Relaxed structures: CsRbNiCl5

In CsRbNiCl5, every Cl atom was replaced by F, Br or I. Each began in the structure of CsRbNiCl5, and the atoms and the lattice relaxed within its symmetry.

CsRbNiCl5 (Imm2), spin-polarized, relaxed in HSE06 (VASP):
{"group": "Imm2", "cell": {"a": 7.189, "b": 7.389, "c": 9.869}, "sites": [["Cl", "2a", 0, 0, 0.9903], ["Cl", "8e", 0.215, 0.2099, 0.2532], ["Cs", "2b", 0, 0.5, 0.0039], ["Ni", "2a", 0, 0, 0.2237], ["Rb", "2b", 0, 0.5, 0.4965]]}

CsRbNiF5 (Imm2), spin-polarized, relaxed in PBEsol (GPAW):
{"group": "Imm2", "cell": {"a": 6.089, "b": 6.313, "c": 8.268}, "sites": [["Cs", "2b", 0, 0.5, 0.0005], ["F", "2a", 0, 0, 0.0014], ["F", "8e", 0.2078, 0.2017, 0.2509], ["Ni", "2a", 0, 0, 0.231], ["Rb", "2b", 0, 0.5, 0.4909]]}

CsRbNiF5 (Imm2), spin-polarized, relaxed in r2SCAN (VASP):
{"group": "Imm2", "cell": {"a": 6.08, "b": 6.36, "c": 8.3}, "sites": [["Cs", "2b", 0, 0.5, 0.0021], ["F", "2a", 0, 0, 0.002], ["F", "8e", 0.2078, 0.2, 0.2509], ["Ni", "2a", 0, 0, 0.2296], ["Rb", "2b", 0, 0.5, 0.4899]]}

CsRbNiBr5 (Imm2), spin-polarized, relaxed in PBEsol (GPAW):
{"group": "Imm2", "cell": {"a": 7.399, "b": 7.54, "c": 9.803}, "sites": [["Br", "2a", 0, 0, 0.9753], ["Br", "8e", 0.2229, 0.2191, 0.2552], ["Cs", "2b", 0, 0.5, 0.0064], ["Ni", "2a", 0, 0, 0.2232], ["Rb", "2b", 0, 0.5, 0.5014]]}

CsRbNiBr5 (Imm2), spin-polarized, relaxed in r2SCAN (VASP):
{"group": "Imm2", "cell": {"a": 7.499, "b": 7.669, "c": 10.07}, "sites": [["Br", "2a", 0, 0, 0.9786], ["Br", "8e", 0.2221, 0.2177, 0.2551], ["Cs", "2b", 0, 0.5, 0.0063], ["Ni", "2a", 0, 0, 0.2218], ["Rb", "2b", 0, 0.5, 0.5002]]}

CsRbNiI5 (Imm2), spin-polarized, relaxed in PBEsol (GPAW):
{"group": "Imm2", "cell": {"a": 8.088, "b": 8.118, "c": 10.084}, "sites": [["Cs", "2b", 0, 0.5, 0.0074], ["I", "2a", 0, 0, 0.9616], ["I", "8e", 0.2221, 0.2213, 0.258], ["Ni", "2a", 0, 0, 0.2205], ["Rb", "2b", 0, 0.5, 0.5056]]}

CsRbNiI5 (Imm2), spin-polarized, relaxed in r2SCAN (VASP):
{"group": "Imm2", "cell": {"a": 8.244, "b": 8.319, "c": 10.449}, "sites": [["Cs", "2b", 0, 0.5, 0.0071], ["I", "2a", 0, 0, 0.9667], ["I", "8e", 0.221, 0.2192, 0.2575], ["Ni", "2a", 0, 0, 0.2198], ["Rb", "2b", 0, 0.5, 0.5036]]}

CsRbNiBr5 (Imm2), held on the lattice of CsRbNiCl5, spin-polarized, relaxed in HSE06 (VASP):
{"group": "Imm2", "cell": {"a": 7.192, "b": 7.39, "c": 9.867}, "sites": [["Br", "2a", 0, 0, 0.9747], ["Br", "8e", 0.2295, 0.2244, 0.2555], ["Cs", "2b", 0, 0.5, 0.0079], ["Ni", "2a", 0, 0, 0.2218], ["Rb", "2b", 0, 0.5, 0.501]]}

CsRbNiBr5 (Imm2), held on the lattice of CsRbNiCl5, spin-polarized, relaxed in PBEsol (GPAW):
{"group": "Imm2", "cell": {"a": 7.007, "b": 7.194, "c": 9.504}, "sites": [["Br", "2a", 0, 0, 0.9712], ["Br", "8e", 0.2337, 0.2287, 0.2555], ["Cs", "2b", 0, 0.5, 0.0082], ["Ni", "2a", 0, 0, 0.2237], ["Rb", "2b", 0, 0.5, 0.5019]]}

CsRbNiBr5 (Imm2), held on the lattice of CsRbNiCl5, spin-polarized, relaxed in r2SCAN (VASP):
{"group": "Imm2", "cell": {"a": 7.077, "b": 7.295, "c": 9.714}, "sites": [["Br", "2a", 0, 0, 0.9742], ["Br", "8e", 0.2332, 0.2276, 0.2553], ["Cs", "2b", 0, 0.5, 0.0083], ["Ni", "2a", 0, 0, 0.2228], ["Rb", "2b", 0, 0.5, 0.5009]]}
